Relaxed structures: Sb2SeTe2

One point defect at a time was put into Sb2SeTe2: Sb vacancy (next to 2 Se and 4 Te); Te vacancy (site 1 of 3); Sb interstitial. The perfect cell has 30 atoms. Its lattice was held, and the atoms relaxed.

Sb2SeTe2 (P-1), relaxed in rev-vdW-DF2 (VASP):
{"group": "P-1", "cell": {"a": 4.23, "b": 7.323, "c": 10.278, "alpha": 83.85, "beta": 78.12, "gamma": 90.0}, "sites": [["Sb", "2i", 0.102, 0.7022, 0.7967], ["Sb", "2i", 0.3992, 0.8091, 0.202], ["Se", "2i", 0.3242, 0.1107, 0.3525], ["Te", "1a", 0, 0, 0], ["Te", "1e", 0.5, 0.5, 0], ["Te", "2i", 0.1896, 0.3854, 0.6232]]}

A neutral Sb vacancy (next to 2 Se and 4 Te) in Sb2SeTe2 (P-1), 30-atom cell, relaxed in rev-vdW-DF2 (VASP):
29
Lattice="0.8097 4.2304 -7.2784 -10.0583 -2.1152 -0.0103 -0.8097 8.4608 7.2784" pbc="T T T"
Sb -7.253 4.139 -5.926
Sb -1.498 4.199 -5.118
Te -5.924 2.107 -4.308
Te 0.344 6.324 -3.658
Te 0.393 2.164 -3.64
Te -3.454 8.444 -2.869
Te -3.55 4.207 -2.808
Sb -7.698 6.311 -2.128
Sb -1.951 2.118 -1.378
Sb -1.903 6.345 -1.368
Sb -1.967 10.562 -1.408
Se -6.387 -0.16 -0.776
Se -6.394 4.397 -0.766
Se -6.421 8.458 -0.825
Te -10.023 2.102 -0.136
Te -0.033 0.001 0
Te -0.035 8.467 -0.041
Se -3.649 2.1 0.757
Se -3.617 6.444 0.802
Se -3.697 10.542 0.804
Sb -8.138 4.238 1.284
Sb -8.188 8.524 1.487
Sb -2.047 4.197 2.15
Sb -2.241 8.503 2.195
Te -6.541 2.109 2.739
Te -6.567 6.365 2.817
Te -0.484 6.343 3.625
Te -4.361 8.475 4.432
Sb -8.49 6.385 5.181

A neutral Te vacancy (site 1 of 3) in Sb2SeTe2 (P-1), 30-atom cell, relaxed in rev-vdW-DF2 (VASP):
29
Lattice="0.8097 4.2304 -7.2784 -10.0583 -2.1152 -0.0103 -0.8097 8.4608 7.2784" pbc="T T T"
Sb -7.352 4.198 -5.816
Sb -1.302 4.211 -5.231
Te -5.791 2.134 -4.429
Te 0.389 2.124 -3.623
Te -9.634 4.206 -3.604
Te -3.486 8.357 -2.77
Sb -7.745 2.115 -2.155
Sb -7.766 6.335 -2.185
Sb -2.018 2.521 -1.447
Sb -1.985 5.996 -1.388
Sb -1.913 10.543 -1.449
Se -6.402 -0.026 -0.783
Se -6.393 4.253 -0.821
Se -6.445 8.465 -0.79
Te -0.116 0.069 -0.079
Te -0.015 8.411 -0.031
Te -10.059 2.114 0.054
Se -3.595 2.177 0.761
Se -3.629 6.287 0.808
Se -3.592 10.59 0.793
Sb -8.355 8.456 1.314
Sb -8.11 4.254 1.392
Sb -2.307 4.212 2.235
Sb -2.284 8.469 2.178
Te -6.554 2.057 2.834
Te -6.57 6.397 2.778
Te -10.447 4.251 3.636
Te -4.248 8.553 4.482
Sb -8.458 6.334 5.076

A neutral Sb interstitial in Sb2SeTe2 (P-1), 30-atom cell, relaxed in rev-vdW-DF2 (VASP):
31
Lattice="0.8097 4.2304 -7.2784 -10.0583 -2.1152 -0.0103 -0.8097 8.4608 7.2784" pbc="T T T"
Sb -1.161 4.037 -5.064
Te -5.787 2.106 -4.471
Te 0.353 6.328 -3.673
Te -3.296 4.143 -2.89
Te -3.511 8.394 -2.826
Sb -7.853 2.152 -2.227
Sb -7.865 6.351 -2.058
Sb -1.778 2.071 -1.396
Sb -1.869 6.368 -1.396
Sb -1.933 10.512 -1.369
Se -6.51 -0.018 -0.903
Se -6.567 4.238 -0.82
Se -6.374 8.272 -0.728
Te -0.005 4.213 0.01
Te -9.973 10.431 -0.037
Te -0.047 8.44 0.074
Se -3.85 3.005 0.307
Se -3.618 6.405 0.841
Se -3.578 10.379 0.861
Sb -4.567 0.65 1.226
Sb -8.308 -0.041 1.362
Sb -8.26 4.242 1.414
Sb -8.101 8.418 1.408
Sb -2.275 4.355 2.195
Sb -2.279 8.372 2.267
Te -6.512 6.248 2.814
Te -6.731 2.077 2.875
Te -0.419 6.313 3.709
Te -10.328 8.261 3.748
Te -4.317 8.429 4.54
Sb -8.483 6.23 5.044
